Relaxed structures: WMoIrRh

In WMoIrRh, one Rh atom in 8 was replaced by Mn or Au. All runs used one cell of 32 atoms, in which the atoms and the lattice relaxed.

Mn substituting for Rh in WMoIrRh (Pmmm), 1 in 8, spin-polarized, relaxed in r2SCAN:
{"group": "Fmmm", "cell": {"a": 7.814, "b": 15.462, "c": 15.55}, "sites": [["Ir", "16m", 0, 0.1238, 0.1241], ["Ir", "16m", 0, 0.1254, 0.3748], ["Mn", "4a", 0, 0, 0], ["Mo", "16k", 0.25, 0.1252, 0.25], ["Mo", "16o", 0.2495, 0.1244, 0.5], ["Rh", "4b", 0, 0, 0.5], ["Rh", "8c", 0, 0.25, 0.25], ["Rh", "8h", 0, 0.2496, 0], ["Rh", "8i", 0, 0, 0.2498], ["W", "16j", 0.25, 0.25, 0.125], ["W", "16n", 0.2478, 0, 0.3745]]}

Mn substituting for Rh in WMoIrRh (Pmmm), 1 in 8, spin-polarized, relaxed in PBEsol:
{"group": "Fmmm", "cell": {"a": 7.751, "b": 15.421, "c": 15.453}, "sites": [["Ir", "16m", 0, 0.1241, 0.1242], ["Ir", "16m", 0, 0.1252, 0.3749], ["Mn", "4a", 0, 0, 0], ["Mo", "16k", 0.25, 0.125, 0.25], ["Mo", "16o", 0.2481, 0.1237, 0], ["Rh", "4b", 0, 0, 0.5], ["Rh", "8c", 0, 0.25, 0.25], ["Rh", "8h", 0, 0.2498, 0], ["Rh", "8i", 0, 0, 0.2498], ["W", "16j", 0.25, 0.25, 0.125], ["W", "16n", 0.2482, 0, 0.1238]]}

Au substituting for Rh in WMoIrRh (Pmmm), 1 in 8, relaxed in r2SCAN:
{"group": "Fmmm", "cell": {"a": 7.845, "b": 15.498, "c": 15.552}, "sites": [["Au", "4a", 0, 0, 0], ["Ir", "16m", 0, 0.125, 0.3749], ["Ir", "16m", 0, 0.1253, 0.1253], ["Mo", "16k", 0.25, 0.1249, 0.25], ["Mo", "16o", 0.2461, 0.1268, 0.5], ["Rh", "4b", 0, 0, 0.5], ["Rh", "8c", 0, 0.25, 0.25], ["Rh", "8h", 0, 0.2496, 0], ["Rh", "8i", 0, 0, 0.2495], ["W", "16j", 0.25, 0.25, 0.1248], ["W", "16n", 0.2452, 0, 0.3729]]}

Au substituting for Rh in WMoIrRh (Pmmm), 1 in 8, relaxed in PBEsol:
{"group": "Fmmm", "cell": {"a": 7.807, "b": 15.435, "c": 15.478}, "sites": [["Au", "4a", 0, 0, 0], ["Ir", "16m", 0, 0.125, 0.3749], ["Ir", "16m", 0, 0.1254, 0.1254], ["Mo", "16k", 0.25, 0.125, 0.25], ["Mo", "16o", 0.2462, 0.1267, 0.5], ["Rh", "4b", 0, 0, 0.5], ["Rh", "8c", 0, 0.25, 0.25], ["Rh", "8h", 0, 0.2496, 0], ["Rh", "8i", 0, 0, 0.2495], ["W", "16j", 0.25, 0.25, 0.1249], ["W", "16n", 0.2454, 0, 0.373]]}
